Relaxed structures: In4Te2SeS

Biaxial strain was applied to In4Te2SeS in the (100) plane. Positive strain is tensile. Indices refer to the conventional cell of the ordered crystal (Cm). The atoms and the rest of the lattice relaxed, so that the only stress is the imposed one.

In4Te2SeS (Cm), unstable to distortion according to a learned potential, relaxed in PBE (VASP):
{"group": "Cm", "cell": {"a": 11.891, "b": 6.976, "c": 8.352, "beta": 134.11}, "sites": [["In", "4b", 0.0113, 0.2622, 0.0148], ["In", "4b", 0.4998, 0.2471, 0.4879], ["S", "2a", 0.1539, 0.5, 0.4881], ["Se", "2a", 0.3378, 0.5, 0.1558], ["Te", "2a", 0.1767, 0, 0.8604], ["Te", "2a", 0.3093, 0, 0.4902]]}

In4Te2SeS (Cm), -0.75% biaxial strain in the (100) plane, relaxed in PBE (VASP):
{"group": "Cm", "cell": {"a": 11.88, "b": 6.924, "c": 8.289, "beta": 133.62}, "sites": [["In", "4b", 0.0117, 0.2622, 0.0169], ["In", "4b", 0.4995, 0.2473, 0.4875], ["S", "2a", 0.1534, 0.5, 0.4854], ["Se", "2a", 0.3383, 0.5, 0.1539], ["Te", "2a", 0.1767, 0, 0.8608], ["Te", "2a", 0.3092, 0, 0.4911]]}

In4Te2SeS (Cm), -1.5% biaxial strain in the (100) plane, relaxed in PBE (VASP):
{"group": "Cm", "cell": {"a": 11.874, "b": 6.871, "c": 8.226, "beta": 133.13}, "sites": [["In", "4b", 0.0122, 0.262, 0.0185], ["In", "4b", 0.4991, 0.2475, 0.4871], ["S", "2a", 0.1528, 0.5, 0.483], ["Se", "2a", 0.3386, 0.5, 0.1522], ["Te", "2a", 0.1771, 0, 0.8614], ["Te", "2a", 0.3089, 0, 0.492]]}

In4Te2SeS (Cm), -2.25% biaxial strain in the (100) plane, relaxed in PBE (VASP):
{"group": "Cm", "cell": {"a": 11.871, "b": 6.819, "c": 8.164, "beta": 132.65}, "sites": [["In", "4b", 0.0126, 0.2618, 0.0195], ["In", "4b", 0.4987, 0.2476, 0.4869], ["S", "2a", 0.1524, 0.5, 0.4814], ["Se", "2a", 0.3388, 0.5, 0.1506], ["Te", "2a", 0.1776, 0, 0.8621], ["Te", "2a", 0.3086, 0, 0.493]]}

In4Te2SeS (Cm), -2.25% biaxial strain in the (100) plane, other dimensions held, relaxed in PBE (VASP):
{"group": "Cm", "cell": {"a": 11.762, "b": 6.819, "c": 8.164, "beta": 133.46}, "sites": [["In", "4b", 0.0003, 0.2527, 0.4884], ["In", "4b", 0.0086, 0.2616, 0.0125], ["S", "2a", 0.1592, 0.5, 0.4905], ["Se", "2a", 0.336, 0.5, 0.1486], ["Te", "2a", 0.1798, 0, 0.8679], ["Te", "2a", 0.3071, 0, 0.4912]]}
